Computed properties of Li2ZnSiTe4 (I-42m)

Li2ZnSiTe4 was derived from Cu2ZnSiTe4 (I-42m) by replacing Cu by Li.

Structure relaxed by r2SCAN in our DFT code. Relaxed separately: the hybrid HSE06 (our DFT code), PBEsol (VASP) and the machine-learned potential PET-OMAD-S.

Computing times, on virtual CPUs of a shared AMD EPYC server
Method | k-points | One run
r2SCAN (our DFT code) | 6×6×6 | 79 s on 1 CPU
r2SCAN (GPAW) | 6×6×6 | not given
PBEsol (VASP) | 6×6×6 | not given
LAK (VASP) | 6×6×6 | not given
r2SCANh (our DFT code) | 3×3×3 | 92 s on 1 CPU
HSE06 (our DFT code) | 3×3×3 | 61 s on 1 CPU
PET-OMAD-S | n/a | under 1 s on 1 CPU
One run is the wall time to compute the 8-atom cell from scratch, at fixed geometry with those k-points, plus any analysis of its bands, orbitals and charges, which differs between methods. Semilocal runs correct the energies, forces and stresses of r2SCANh (our DFT code) and HSE06 (our DFT code) for a coarse k-mesh, and a single run's time leaves them out.

Spin-orbit coupling is left out of the properties listed below, though the crystal holds Te. The HSE06 k-mesh is coarse, which can put its gap about 0.1 eV off.

The crystal is tetragonal, I-42m (No. 121), with a = 5.994 Å, c = 12.881 Å. Its sites are Si 2b (0, 0, 1/2); Li 4d (0, 1/2, 1/4); Zn 2a (0, 0, 0); Te 8i (0.261, 0.261, 0.1181). Li has 4 Te at 2.72 Å; Zn has 4 Te at 2.69 Å; Si has 4 Te at 2.53 Å.

Property | Method and value
Band gap (eV) | r2SCAN gives 1.34, HSE06 gives 1.84, PBEsol gives 0.95
Formation energy (eV/atom) | r2SCAN gives −0.613, HSE06 gives −0.627, PBEsol gives −0.462, PET-OMAD-S gives −0.468
Volume per atom (Å³) | r2SCAN gives 28.92, HSE06 gives 28.89, PBEsol gives 28.20, PET-OMAD-S gives 28.15
Bulk modulus (GPa) | PBEsol gives 32, PET-OMAD-S gives 30
Harmonic-mean electron mass (m_e) | r2SCAN gives 0.256, HSE06 gives 0.252, PBEsol gives 0.227
Harmonic-mean hole mass (m_e) | r2SCAN gives 0.86
Shear modulus (GPa) | PBEsol gives 12, PET-OMAD-S gives 12
Debye temperature from elasticity (K) | PBEsol gives 175, PET-OMAD-S gives 177

In r2SCAN the gap is direct; the valence edge is mainly Te p. BLYP+D3(BJ)-ATM in our DFT code disagrees on the harmonic-mean hole mass, giving 0.36 m_e.

At 0 K, r2SCAN finds no imaginary vibration at the zone centre.